Relaxed structures: K2CdGeSe4

The outermost plane of Se on both faces of a (100) film of K2CdGeSe4 was replaced by S or Te. The film has 16 atoms in its cell. They relaxed, at the in-plane lattice that an earlier step gave it.

A (100) film of K2CdGeSe4, about 8 Å thick (on the ordered crystal's own axes), relaxed in PBEsol (GPAW):
16
Lattice="7.5363 0 0 0 8.4381 0 0 0 20.029" pbc="T T F"
Se 1.271 0.744 6.83
Se 6.646 3.858 6.858
Ge 7.32 2.097 8.131
K 3.663 3.94 8.096
K 7.084 6.717 8.077
Cd 3.016 0.458 8.712
Se 5.55 0.881 9.316
Se 2.497 6.619 9.968
Se 1.271 2.4 10.061
Se 5.755 5.1 10.713
Cd 0.752 4.677 11.317
Ge 3.985 6.316 11.898
K 0.105 8.159 11.933
K 4.22 2.498 11.952
Se 2.497 4.963 13.199
Se 4.658 8.077 13.171

A (100) film of K2CdGeSe4, about 8 Å thick (on the ordered crystal's own axes), relaxed in r2SCAN (our DFT code):
16
Lattice="7.5363 0 0 0 8.4381 0 0 0 20.029" pbc="T T F"
Se 1.301 0.742 6.788
Se 6.695 3.847 6.828
K 3.654 3.965 8.031
Ge 7.365 2.093 8.097
K 7.123 6.703 8.086
Cd 3.057 0.437 8.674
Se 5.594 0.891 9.277
Se 1.302 2.418 10.03
Se 2.466 6.637 9.999
Se 5.711 5.11 10.752
Cd 0.711 4.656 11.355
K 4.182 2.484 11.943
Ge 3.94 6.312 11.932
K 0.115 8.184 11.998
Se 2.467 4.961 13.241
Se 4.609 8.066 13.201

A (100) film of K2CdGeSe4, about 8 Å thick (on the ordered crystal's own axes), with S for the outermost Se, relaxed in PBEsol (GPAW):
16
Lattice="7.5363 0 0 0 8.4381 0 0 0 19.3708" pbc="T T F"
S 1.141 0.751 6.675
S 6.723 3.837 6.722
K 7.058 6.701 7.678
Ge 7.312 2.109 7.839
K 3.846 3.911 7.868
Cd 2.901 0.516 8.414
Se 5.475 0.896 8.938
Se 2.534 6.593 9.566
Se 1.234 2.374 9.804
Se 5.83 5.115 10.432
Cd 0.867 4.735 10.956
Ge 3.993 6.328 11.532
K 7.458 8.13 11.503
K 4.246 2.482 11.693
S 4.581 8.056 12.649
S 2.627 4.97 12.696

A (100) film of K2CdGeSe4, about 8 Å thick (on the ordered crystal's own axes), with S for the outermost Se, relaxed in r2SCAN (our DFT code):
16
Lattice="7.5363 0 0 0 8.4381 0 0 0 19.3708" pbc="T T F"
S 1.185 0.768 6.633
S 6.781 3.826 6.709
K 7.1 6.699 7.673
Ge 7.368 2.105 7.811
K 3.837 3.926 7.813
Cd 2.955 0.489 8.38
Se 5.531 0.904 8.907
Se 2.493 6.597 9.588
Se 1.275 2.378 9.783
Se 5.774 5.123 10.464
Cd 0.813 4.708 10.99
Ge 3.937 6.324 11.56
K 7.467 8.145 11.558
K 4.204 2.48 11.698
S 2.583 4.987 12.738
S 4.524 8.045 12.661

A (100) film of K2CdGeSe4, about 8 Å thick (on the ordered crystal's own axes), with Te for the outermost Se, relaxed in PBEsol (GPAW):
16
Lattice="7.5363 0 0 0 8.4381 0 0 0 19.3708" pbc="T T F"
Te 1.478 0.737 6.276
Te 6.516 3.874 6.28
K 3.276 4.053 7.497
Ge 7.328 2.057 7.788
K 7.154 6.718 7.878
Cd 3.235 0.365 8.332
Se 5.685 0.822 9.089
Se 1.313 2.469 9.654
Se 2.455 6.688 9.717
Se 5.62 5.041 10.282
Cd 0.533 4.584 11.039
K 4.151 2.499 11.493
Ge 3.977 6.276 11.583
K 0.493 8.272 11.873
Te 2.29 4.956 13.095
Te 4.789 8.093 13.091

A (100) film of K2CdGeSe4, about 8 Å thick (on the ordered crystal's own axes), with Te for the outermost Se, relaxed in r2SCAN (our DFT code):
16
Lattice="7.5363 0 0 0 8.4381 0 0 0 19.3708" pbc="T T F"
Te 1.475 0.678 6.216
Te 6.544 3.864 6.197
K 3.253 4.117 7.386
Ge 7.353 2.055 7.724
K 7.177 6.671 7.917
Cd 3.249 0.355 8.287
Se 5.712 0.834 9.021
Se 1.329 2.521 9.579
Se 2.439 6.74 9.792
Se 5.592 5.053 10.35
Cd 0.519 4.574 11.084
K 4.128 2.451 11.454
Ge 3.952 6.274 11.646
K 0.516 8.336 11.985
Te 2.293 4.897 13.155
Te 4.76 8.083 13.174
